Relaxed structures: Cd2Zn4S3Se3

One point defect at a time was put into Cd2Zn4S3Se3: Se vacancy (site 2 of 3); Cd vacancy (next to 2 S and 2 Se). The perfect cell has 24 atoms. Its lattice was held, and the atoms relaxed.

Cd2Zn4S3Se3 (Pmm2), relaxed in r2SCAN:
{"group": "Pmm2", "cell": {"a": 3.999, "b": 4.014, "c": 17.187}, "sites": [["Cd", "1b", 0, 0.5, 0.8356], ["Cd", "1c", 0.5, 0, 0.0155], ["S", "1a", 0, 0, 0.2519], ["S", "1a", 0, 0, 0.9253], ["S", "1d", 0.5, 0.5, 0.1054], ["Se", "1a", 0, 0, 0.5724], ["Se", "1d", 0.5, 0.5, 0.4078], ["Se", "1d", 0.5, 0.5, 0.7366], ["Zn", "1b", 0, 0.5, 0.1786], ["Zn", "1b", 0, 0.5, 0.4902], ["Zn", "1c", 0.5, 0, 0.3257], ["Zn", "1c", 0.5, 0, 0.6551]]}

Cd2Zn4S3Se3 (Pmm2), relaxed in PBEsol:
{"group": "Pmm2", "cell": {"a": 3.974, "b": 3.988, "c": 17.05}, "sites": [["Cd", "1a", 0, 0, 0.0152], ["Cd", "1d", 0.5, 0.5, 0.8362], ["S", "1b", 0, 0.5, 0.1048], ["S", "1c", 0.5, 0, 0.2514], ["S", "1c", 0.5, 0, 0.9255], ["Se", "1b", 0, 0.5, 0.4076], ["Se", "1b", 0, 0.5, 0.7374], ["Se", "1c", 0.5, 0, 0.5727], ["Zn", "1a", 0, 0, 0.3252], ["Zn", "1a", 0, 0, 0.6557], ["Zn", "1d", 0.5, 0.5, 0.178], ["Zn", "1d", 0.5, 0.5, 0.4903]]}

A neutral Se vacancy (site 2 of 3) in Cd2Zn4S3Se3 (Pmm2), 24-atom cell, relaxed in r2SCAN:
23
Lattice="-3.9993 4.014 0 -3.9993 -4.014 0 3.9993 0 17.1869" pbc="T T T"
Cd -3.973 -0.008 0.214
Cd -0.033 -0.008 0.214
S -4.01 -2.006 1.806
S -3.996 2.008 1.806
Zn -2.003 -1.953 3.089
Zn -2.003 2.06 3.113
S -6.002 0.083 4.403
S -2.003 0.05 4.408
Zn -4.014 0.102 5.715
Zn 0.008 0.102 5.715
Se -4.159 -1.888 7.187
Se -3.847 2.126 7.187
Zn -2.003 -1.439 8.044
Zn -2.003 2.502 9.206
Se -2.003 0.022 9.905
Zn -4.271 -0.342 11.037
Zn 0.265 -0.342 11.037
Se -0.055 -2.315 12.492
Se 0.048 1.699 12.492
Cd -2.003 1.813 14.178
Cd -2.003 -2.091 14.272
S 1.996 -0.152 15.777
S -2.003 -0.106 15.854

A neutral Se vacancy (site 2 of 3) in Cd2Zn4S3Se3 (Pmm2), 24-atom cell, relaxed in PBEsol:
23
Lattice="-3.9735 3.9884 0 -3.9735 -3.9884 0 3.9735 0 17.0505" pbc="T T T"
Cd -3.944 -0.014 0.204
Cd -0.037 -0.014 0.204
S -3.985 -1.999 1.781
S -3.969 1.99 1.781
Zn -1.99 -1.944 3.056
Zn -1.99 2.048 3.083
S -1.99 0.047 4.371
S -5.964 0.082 4.371
Zn -3.985 0.097 5.675
Zn 0.004 0.097 5.675
Se -4.147 -1.878 7.145
Se -3.807 2.111 7.145
Zn -1.99 -1.42 7.99
Zn -1.99 2.482 9.126
Se -1.99 0.037 9.847
Zn -4.273 -0.336 10.945
Zn 0.293 -0.336 10.945
Se -0.057 -2.298 12.393
Se 0.05 1.69 12.393
Cd -1.99 1.796 14.063
Cd -1.99 -2.07 14.162
S 1.983 -0.151 15.643
S -1.99 -0.102 15.729

A neutral Cd vacancy (next to 2 S and 2 Se) in Cd2Zn4S3Se3 (Pmm2), 24-atom cell, relaxed in r2SCAN:
23
Lattice="-3.9993 4.014 0 -3.9993 -4.014 0 3.9993 0 17.1869" pbc="T T T"
Cd -3.999 0 0.129
Cd 0 0 0.129
S -3.997 -2.007 1.758
S -4.001 2.007 1.758
Zn -2 -2.007 3.002
Zn -2 2.007 2.999
S -5.999 -0.001 4.319
S -2 0.001 4.319
Zn -3.999 0 5.585
Zn 0 0 5.585
Se -3.995 -2.007 7.036
Se -4.004 2.007 7.036
Zn -2 -2.007 8.484
Zn -2 2.007 8.461
Se -2 0.012 9.894
Se 2 -0.012 9.894
Zn -3.999 0 11.382
Zn 0 0 11.382
Se -0.123 -2.007 12.747
Se 0.123 2.007 12.747
Cd -2 2.007 14.419
S -2 -0.089 15.809
S 2 0.089 15.809

A neutral Cd vacancy (next to 2 S and 2 Se) in Cd2Zn4S3Se3 (Pmm2), 24-atom cell, relaxed in PBEsol:
23
Lattice="-3.9735 3.9884 0 -3.9735 -3.9884 0 3.9735 0 17.0505" pbc="T T T"
Cd -3.974 0 0.097
Cd 0 0 0.097
S -3.971 -1.994 1.709
S -3.976 1.994 1.709
Zn -1.987 -1.994 2.956
Zn -1.987 1.994 2.951
S -5.96 -0.002 4.268
S -1.987 0.002 4.268
Zn -3.974 0 5.535
Zn 0 0 5.535
Se -3.966 -1.994 6.988
Se -3.981 1.994 6.988
Zn -1.987 -1.994 8.442
Zn -1.987 1.994 8.406
Se -1.987 0.018 9.848
Se 1.987 -0.018 9.848
Zn -3.973 0 11.333
Zn 0 0 11.333
Se -0.175 -1.994 12.699
Se 0.175 1.994 12.699
Cd -1.987 1.994 14.291
S -1.987 -0.107 15.649
S 1.987 0.107 15.649
